Trigonal WTaMoP3 from first principles

This crystal was derived from WMo2P3 (R32; itself made from MoP by substitution) by rearranging the Mo and W atoms into a pattern of space group R32, then replacing 50% of the Mo by Ta in an ordered pattern.

PBE: plane-wave DFT (VASP), gave the structure
PET-OMat-S: machine-learned potential, relaxed for itself

Computing times, on virtual CPUs of a shared server
Method | k-points | One run
PBE (VASP) | 7×7×7 | 3.3 min on 2 CPUs
revTPSS (VASP) | 7×7×7 | 1.9 min on 12 CPUs
PET-OMat-S | n/a | under 1 s on 1 CPU
One run is the wall time to compute the 12-atom cell from scratch, at fixed geometry with those k-points, plus any analysis of its bands, orbitals and charges, which differs between methods.

The density of states is a broadened average over interpolated bands, and can be 20% or more from the value at the Fermi level itself. The formation energy's elemental references include orthorhombic P.

The crystal is trigonal (R32). Its primitive cell in extended XYZ format, in Å:
12
Lattice="2.833 4.9069 0 5.666 0 0 0 -3.2712 -6.4865" pbc="T T T"
P 3.794 0.004 -1.621
P 0.961 -1.635 -4.866
P 3.765 3.288 -1.621
P 6.601 1.655 -4.866
P 6.601 1.621 -1.621
P 3.765 -0.013 -4.866
Ta 2.832 1.638 -3.243
Ta 5.665 3.274 0
Mo 2.832 1.638 -0.006
Mo 8.498 1.638 -6.481
W 5.665 0.002 -3.247
W 2.832 -1.633 -3.239

Method | Formation energy (eV/atom) | Volume per atom (Å³) | Bulk modulus (GPa) | Density of states within 0.4 eV of E_F (states/eV per atom)
PBE | −0.664 | 15.03 | n/a | 0.46
PET-OMat-S | −0.648 | 15.02 | 207 | n/a

It has no band gap in PBE, and the states at the Fermi level are mainly Mo d, W d and Ta d.

At 0 K, PET-OMat-S finds no imaginary vibration in a supercell of 48 atoms. Its PBE energy of mixing from WMo2P3 and WTa2P3 in the R32 structure is +16 meV/atom.